Computed properties of Ta2PtGe2 (C2/m)

This crystal was built from Zr2PtGe2 (C2/m) by replacing Zr by Ta.

Method
The geometry is from r2SCAN (our DFT code, 500 eV cutoff) under symmetry constraints. Values from the hybrid HSE06 (our DFT code), PBEsol (our DFT code) and vdW-DF3-opt2 (Quantum ESPRESSO) follow a separate relaxation.

Computing times, on virtual CPUs of a shared AMD EPYC server
Method | k-points | One run
r2SCAN (our DFT code) | 9×9×4 | 2 min on 1 CPU
PBEsol (our DFT code) | 9×9×4 | 72 s on 1 CPU
vdW-DF3-opt2 (Quantum ESPRESSO) | 9×9×4 | not given
r2SCAN+SOC (our DFT code) | 9×9×4 | 90 s on 4 CPUs
HSE06 (our DFT code) | 9×9×4 | 66 s on 8 CPUs
One run is the wall time to compute the 10-atom cell from scratch, at fixed geometry with those k-points, plus any analysis of its bands, orbitals and charges, which differs between methods.

The cell's proportions changed by 23% as it relaxed. HSE06 tends to make a metal's bands too wide and its moments too large, so a GGA is often nearer to measurement. vdW-DF3-opt2 is a nonlocal van der Waals functional of the third generation, whose exchange and kernel were fitted together to molecular dimers. The density of states is a broadened average over interpolated bands, and can be 20% or more from the value at the Fermi level itself.

Properties
Property | r2SCAN | HSE06 | PBEsol | vdW-DF3-opt2
Formation energy (eV/atom) | −0.298 | −0.397 | −0.322 | −0.273
Volume per atom (Å³) | 16.54 | 16.44 | 16.31 | 16.55
Bulk modulus (GPa) | 186 | n/a | 188 | n/a
Density of states within 0.4 eV of E_F (states/eV per atom) | 0.30 | 0.22 | 0.37 | 0.38
Shear modulus (GPa) | 49 | n/a | 42 | n/a
Debye temperature from elasticity (K) | 247 | n/a | 227 | n/a

It has no band gap in r2SCAN, and the states at the Fermi level are mainly Ta d. It has none in HSE06 either. The machine-learned potential SevenNet-0 has no result, as it relaxes the crystal to another structure.

Stability
At 0 K, PBEsol finds no imaginary vibration at the zone centre.

Structure
Monoclinic, C2/m (No. 12), with a = 10.802 Å, b = 3.578 Å, c = 9.840 Å, β = 119.6°
Ge 4i (0.6327, 0, 0.047), 4i (0.5509, 0, 0.403)
Ta 4i (0.0539, 0, 0.199), 4i (0.2095, 0, 0.617)
Pt 4i (0.3177, 0, 0.175)